Mn3Ga2Al10 (Cm)

The starting structure is that of TcAl4 (Cm), with Tc replaced by Mn, and the Al on one of its sites replaced by Ga.

VASP relaxed the atoms and the lattice in PBE, with PBE PAW potentials (Al, Mn_pv, Ga_d), a 520 eV cutoff, Gaussian smearing of 0.1 eV and 6×6×5 k-points along the computed cell's own vectors. The spins are collinear and spin–orbit coupling is left out, so no moment has an orbital part. An atom's moment is the part within a sphere round it, so the atoms' moments needn't add up to the cell's.

Computing times, on virtual CPUs of a shared Intel Xeon server
Method | k-points | Work | Runs | Total CPU time
PBE (VASP) | 6×6×5 | 1 cell of 15 atoms, relaxed | 4 | 98 min
A total includes any relaxation, mostly from another method's geometry, and further runs for band edges, spin states, other properties or references, whose cells and meshes can differ.

The PBE formation energy is against the pure elements, each relaxed by the same method, and has no fitted corrections. In a test on known compounds, such values lay typically 0.05 eV per atom from measured enthalpies, and over 0.18 in one case of ten. It doesn't show whether the crystal is stable against other compounds.

Property | Method and value
Net spin moment of the 15-atom cell | PBE gives 0.67 μB
Formation energy | PBE gives −0.191 eV/atom
Volume | PBE gives 14.58 Å³ per atom

In PBE the state given has parallel spins, and no gap or one of under 0.1 eV. Its spins started with sizes of 4 μB on Mn. The crystal was relaxed from a start with parallel spins. No other order was tried, so the true one is left open. The relaxation kept the symmetry of the atoms and their starting spins. Any distortions of under 0.02 Å were then averaged out.

The crystal is monoclinic (Cm). Its 15-atom cell in JSON:
{"lattice_angstrom": [[2.5543, -8.6208, -0.0233], [2.5543, 8.6208, -0.0233], [-0.9695, 0.0, 4.9742]], "species": ["Al", "Al", "Al", "Al", "Al", "Al", "Al", "Al", "Al", "Al", "Mn", "Mn", "Mn", "Ga", "Ga"], "fractional": [[0.1441, 0.1441, 0.4978], [0.4824, 0.4824, 0.1376], [0.7091, 0.9446, 0.2163], [0.9446, 0.7091, 0.2163], [0.3094, 0.0634, 0.8194], [0.0634, 0.3094, 0.8194], [0.448, 0.9138, 0.5902], [0.9138, 0.448, 0.5902], [0.2726, 0.7679, 0.0748], [0.7679, 0.2726, 0.0748], [0.9845, 0.9845, 0.99], [0.4693, 0.1954, 0.3319], [0.1954, 0.4693, 0.3319], [0.5829, 0.7356, 0.6777], [0.7356, 0.5829, 0.6777]]}

Spin moments in μB, in the same order of atoms:
PBE: −0.01 −0.01 0.00 0.00 0.00 0.00 0.00 0.00 0.00 0.00 0.40 0.17 0.17 0.00 0.00